Relaxed structures: TiCoNi6

In TiCoNi6, one Ni atom in 24 (site 1 of 2) was replaced by Li or Fe. All runs used one cell of 32 atoms, in which the atoms and the lattice relaxed.

TiCoNi6 (P4/mmm), spin-polarized, relaxed in r2SCAN:
{"group": "P4/mmm", "cell": {"a": 5.008, "c": 3.528}, "sites": [["Co", "1c", 0.5, 0.5, 0], ["Ni", "2f", 0, 0.5, 0], ["Ni", "4k", 0.2536, 0.2536, 0.5], ["Ti", "1a", 0, 0, 0]]}

Li substituting for Ni (site 1 of 2) in TiCoNi6 (P4/mmm), 1 in 24, spin-polarized, relaxed in r2SCAN:
{"group": "Immm", "cell": {"a": 7.037, "b": 10.022, "c": 10.059}, "sites": [["Co", "4g", 0, 0.2505, 0], ["Co", "4h", 0, 0.2528, 0.5], ["Li", "2c", 0, 0, 0.5], ["Ni", "2a", 0, 0, 0], ["Ni", "2b", 0, 0.5, 0.5], ["Ni", "2d", 0, 0.5, 0], ["Ni", "8l", 0, 0.2486, 0.2521], ["Ni", "16o", 0.2498, 0.372, 0.1238], ["Ni", "16o", 0.2499, 0.1272, 0.1236], ["Ti", "4i", 0, 0, 0.2461], ["Ti", "4j", 0, 0.5, 0.2489]]}

Li substituting for Ni (site 1 of 2) in TiCoNi6 (P4/mmm), 1 in 24, spin-polarized, relaxed in PBEsol:
{"group": "Immm", "cell": {"a": 7.011, "b": 9.968, "c": 9.971}, "sites": [["Co", "4g", 0, 0.2506, 0], ["Co", "4h", 0, 0.253, 0.5], ["Li", "2c", 0, 0, 0.5], ["Ni", "2a", 0, 0, 0], ["Ni", "2b", 0, 0.5, 0.5], ["Ni", "2d", 0, 0.5, 0], ["Ni", "8l", 0, 0.2487, 0.2521], ["Ni", "16o", 0.2496, 0.1276, 0.1225], ["Ni", "16o", 0.2498, 0.3715, 0.123], ["Ti", "4i", 0, 0, 0.2462], ["Ti", "4j", 0, 0.5, 0.2489]]}

Fe substituting for Ni (site 1 of 2) in TiCoNi6 (P4/mmm), 1 in 24, spin-polarized, relaxed in r2SCAN:
{"group": "Immm", "cell": {"a": 7.076, "b": 10.011, "c": 10.033}, "sites": [["Co", "4g", 0, 0.2504, 0], ["Co", "4h", 0, 0.2498, 0.5], ["Fe", "2c", 0, 0, 0.5], ["Ni", "2a", 0, 0, 0], ["Ni", "2b", 0, 0.5, 0.5], ["Ni", "2d", 0, 0.5, 0], ["Ni", "8l", 0, 0.2495, 0.2504], ["Ni", "16o", 0.2493, 0.3726, 0.3765], ["Ni", "16o", 0.2498, 0.3718, 0.1238], ["Ti", "4i", 0, 0, 0.2477], ["Ti", "4j", 0, 0.5, 0.2494]]}

Fe substituting for Ni (site 1 of 2) in TiCoNi6 (P4/mmm), 1 in 24, spin-polarized, relaxed in PBEsol:
{"group": "Immm", "cell": {"a": 7.06, "b": 9.928, "c": 9.935}, "sites": [["Co", "4i", 0, 0, 0.2496], ["Co", "4j", 0, 0.5, 0.2476], ["Fe", "2d", 0, 0.5, 0], ["Ni", "2a", 0, 0, 0], ["Ni", "2b", 0, 0.5, 0.5], ["Ni", "2c", 0, 0, 0.5], ["Ni", "8l", 0, 0.2506, 0.2498], ["Ni", "16o", 0.2491, 0.1224, 0.3717], ["Ni", "16o", 0.2497, 0.3776, 0.3724], ["Ti", "4g", 0, 0.2504, 0], ["Ti", "4h", 0, 0.2498, 0.5]]}
